Relaxed structures: In3GaTe2Se2

Films of In3GaTe2Se2 with (100) faces were cut to different thicknesses. Each has the bulk's composition, and bare surfaces. Indices refer to the conventional cell of the ordered crystal (C2). On the tetragonal axes of the simpler crystal in which Se and Te aren't told apart, (100) is of the type {100}. The in-plane lattice was held at the bulk's, and all atoms relaxed.

The (100) surface of In3GaTe2Se2 (C2), 8.2 Å film, relaxed in r2SCAN (VASP):
16
Lattice="8.5588 0 0 0 6.7302 0 0 0 20.0896" pbc="T T F"
Te 1.328 1.823 6.397
Se 7.11 4.885 6.705
In 8.446 0.019 7.944
In 3.912 0.892 8.01
Ga 8.515 3.368 8
In 4.768 3.985 8.067
Se 7.175 1.84 9.382
Te 1.54 4.98 9.393
Se 2.896 1.541 10.708
Te 5.819 5.131 10.696
In 0.489 6.126 12.022
Ga 4.235 0.013 12.089
In 8.191 2.49 12.079
In 4.166 3.362 12.145
Se 2.831 5.226 13.385
Te 5.608 1.558 13.693

The (100) surface of In3GaTe2Se2 (C2), 8.2 Å film, relaxed in PBEsol (GPAW):
16
Lattice="8.1425 0 0 0 6.6568 0 0 0 20.0896" pbc="T T F"
Te 1.345 1.786 6.417
Se 6.708 4.835 6.686
In 8.026 0.013 7.956
Ga 8.115 3.332 8.005
In 3.802 0.692 8.096
In 4.428 3.82 8.097
Se 6.759 1.812 9.42
Te 1.529 4.934 9.449
Te 5.601 5.068 10.641
Se 2.687 1.533 10.67
In 7.873 2.652 11.994
In 0.357 6.181 11.992
Ga 4.044 0.012 12.084
In 3.955 3.331 12.134
Se 2.637 5.166 13.404
Te 5.416 1.559 13.672
